Relaxed structures: LaAlO3

A uniaxial stress strained LaAlO3 along [110]. Positive strain is tensile. The atoms and the rest of the lattice relaxed, so that the only stress is the imposed one.

LaAlO3 (Pm-3m), -2% uniaxial strain along [110], relaxed in PBE:
{"group": "Cmmm", "cell": {"a": 5.284, "b": 5.402, "c": 3.84}, "sites": [["Al", "2a", 0, 0, 0], ["La", "2c", 0, 0.5, 0.5], ["O", "2d", 0, 0, 0.5], ["O", "4e", 0.25, 0.25, 0]]}

LaAlO3 (Pm-3m), -1% uniaxial strain along [110], relaxed in PBE:
{"group": "Cmmm", "cell": {"a": 5.338, "b": 5.396, "c": 3.826}, "sites": [["Al", "2a", 0, 0, 0], ["La", "2c", 0, 0.5, 0.5], ["O", "2d", 0, 0, 0.5], ["O", "4e", 0.25, 0.25, 0]]}

LaAlO3 (Pm-3m), +1% uniaxial strain along [110], relaxed in PBE:
{"group": "Cmmm", "cell": {"a": 5.387, "b": 5.446, "c": 3.799}, "sites": [["Al", "2a", 0, 0, 0], ["La", "2c", 0, 0.5, 0.5], ["O", "2d", 0, 0, 0.5], ["O", "4e", 0.25, 0.25, 0]]}

LaAlO3 (Pm-3m), +2% uniaxial strain along [110], relaxed in PBE:
{"group": "Cmmm", "cell": {"a": 5.384, "b": 5.499, "c": 3.787}, "sites": [["Al", "2a", 0, 0, 0], ["La", "2c", 0, 0.5, 0.5], ["O", "2d", 0, 0, 0.5], ["O", "4e", 0.25, 0.25, 0]]}

LaAlO3 (Pm-3m), +2% uniaxial strain along [110], other dimensions held, relaxed in PBE:
{"group": "Cmmm", "cell": {"a": 5.392, "b": 5.499, "c": 3.812}, "sites": [["Al", "2a", 0, 0, 0], ["La", "2c", 0, 0.5, 0.5], ["O", "2d", 0, 0, 0.5], ["O", "4e", 0.25, 0.25, 0]]}
